Computed properties of TaTiW6 (Cmmm)

This crystal was built from TaNbW6 (Cmmm) by replacing Nb by Ti.

Method
The geometry is from r2SCAN (our DFT code, 500 eV cutoff) under symmetry constraints. Values from PBEsol (our DFT code) follow a separate relaxation.

Computing times, on virtual CPUs of a shared AMD EPYC server
Method | k-points | One run
r2SCAN (our DFT code) | 8×8×9 | 86 s on 1 CPU
PBEsol (our DFT code) | 8×8×9 | 54 s on 1 CPU
r2SCAN-L (VASP) | 8×8×9 | not given
r2SCAN+SOC (our DFT code) | 8×8×9 | 2.3 min on 2 CPUs
HSE06 (our DFT code) | 7×7×7 | 58 s on 8 CPUs
PBEsol+DMFT (w2dynamics) | 8×6×6 | not given
One run is the wall time to compute the 8-atom cell from scratch, at fixed geometry with those k-points, plus any analysis of its bands, orbitals and charges, which differs between methods. DMFT's k-points and times are for primitive cells, which can have fewer atoms, and one run covers its bands and all the iterations of its loop.

The resistivity is only the part that phonons cause in a perfect, ordered crystal, by the Boltzmann equation with harmonic phonons and no thermal expansion. In tests, half of 74 compounds measured 1.1 to 2 times r2SCAN's value, or 1.2 to 2.1 times PBEsol's, in part from their defects. A quarter measured more, carbides often several times as much, and a few about a third less than was computed. Spin-orbit coupling is left out, and can matter with Ta or W: in tests with Ta, W, Re, Ir and Pt, leaving it out put the resistivity 4 to 36% low. The mean over directions is the inverse of the mean conductivity, and is near a polycrystal's value. The density of states is a broadened average over interpolated bands, and can be 20% or more from the value at the Fermi level itself.

Structure
data_TaTiW6
_symmetry_space_group_name_H-M 'Cmmm'
_symmetry_Int_Tables_number 65
_cell_length_a 6.354
_cell_length_b 8.983
_cell_length_c 4.495
_cell_angle_alpha 90
_cell_angle_beta 90
_cell_angle_gamma 90
loop_
_atom_site_label
_atom_site_fract_x
_atom_site_fract_y
_atom_site_fract_z
Ti1 0 0.5 0
Ta1 0 0 0
W1 0.25 0.25 0
W2 0.2517 0 0.5
W3 0 0.2508 0.5

Properties
Property | r2SCAN | PBEsol
Formation energy (eV/atom) | −0.063 | −0.079
Volume per atom (Å³) | 16.04 | 15.79
Resistivity from phonons at 300 K (mean over directions), in μΩ cm | 5.85 | 4.92
Bulk modulus (GPa) | n/a | 280
Density of states at E_F (states/eV per atom) | 0.58 | 0.55

It has no band gap in r2SCAN. It has none in HSE06 either. Dynamical mean-field theory (PBEsol+DMFT in w2dynamics; U = 3.7 eV and J = 0.57 eV on Ti d) describes the paramagnet at 600 K. Such results depend on U and J. The paramagnet is a Fermi liquid. It has a mass enhancement of 1.0 and no large unscreened d moment.

Stability
At 0 K, r2SCAN finds no imaginary vibration in a supercell of 96 atoms.